Crystal record: WCo2Cu (I4/mmm)

This crystal was derived from WRh2Cu (I4/mmm) by replacing Rh by Co.

The geometry is from r2SCAN (our DFT code, 500 eV cutoff) under symmetry constraints. Single-point runs followed with RPA@r2SCAN (VASP). Values from the hybrid HSE06 (our DFT code) and PBEsol (our DFT code) follow a separate relaxation.

Computing times, on virtual CPUs of a shared AMD EPYC server
Method | k-points | One run
r2SCAN (our DFT code) | 14×14×14 | 67 s on 1 CPU
PBEsol (our DFT code) | 14×14×14 | 44 s on 1 CPU
r2SCAN+rVV10 (our DFT code) | 14×14×14 | 43 s on 1 CPU
HSE06 (our DFT code) | 11×11×11 | 37 s on 8 CPUs
HISS (our DFT code) | 11×11×11 | 36 s on 6 CPUs
RPA@r2SCAN (VASP) | n/a | not given
One run is the wall time to compute the 4-atom cell from scratch, at fixed geometry with those k-points, plus any analysis of its bands, orbitals and charges, which differs between methods. The RPA's time for a cell covers about twenty starts of its program, on the primitive cell and several k-meshes, which count as one run.

The properties listed below are for a state with no moment on Co. The RPA's numerical error is about 5 meV per atom in a crystal with a clear gap and 15 in one without, or at times three times that, so it doesn't resolve smaller differences. Its formation energies count from magnetic elements whose own energies can be 0.1 to 0.2 eV per atom off. HSE06 tends to make a metal's bands too wide and its moments too large, so a GGA is often nearer to measurement. The density of states is a broadened average over interpolated bands, and can be 20% or more from the value at the Fermi level itself. A review of the runs doubts the formation energy, density of states and volume per atom from HSE06 (our DFT code) and HISS (our DFT code), as a missing or small moment may come from starting with too little spin, or none.

The crystal is tetragonal (I4/mmm). Its primitive cell in POSCAR format:
WCo2Cu
1.0
-1.8544 1.8544 3.3889
1.8544 -1.8544 3.3889
1.8544 1.8544 -3.3889
Cu Co W
1 2 1
Direct
0.5 0.5 0
0.75 0.25 0.5
0.25 0.75 0.5
0 0 0

At 0 K, r2SCAN finds no imaginary vibration at the zone centre. In r2SCAN it is unstable against its elements.

Property | Method and value
Formation energy (eV/atom) | r2SCAN gives 0.179, HSE06 gives 0.484, PBEsol gives 0.016, RPA@r2SCAN gives 0.147
Volume per atom (Å³) | r2SCAN gives 11.65, HSE06 gives 11.55, PBEsol gives 11.56
Bulk modulus (GPa) | PBEsol gives 279
Density of states at E_F (states/eV per atom) | r2SCAN gives 0.52, HSE06 gives 0.39, PBEsol gives 0.55
Shear modulus (GPa) | PBEsol gives 119
Debye temperature from elasticity (K) | PBEsol gives 444

It has no band gap in r2SCAN, and the states at the Fermi level are mainly Co d and W d. It has none in HSE06 or HISS either.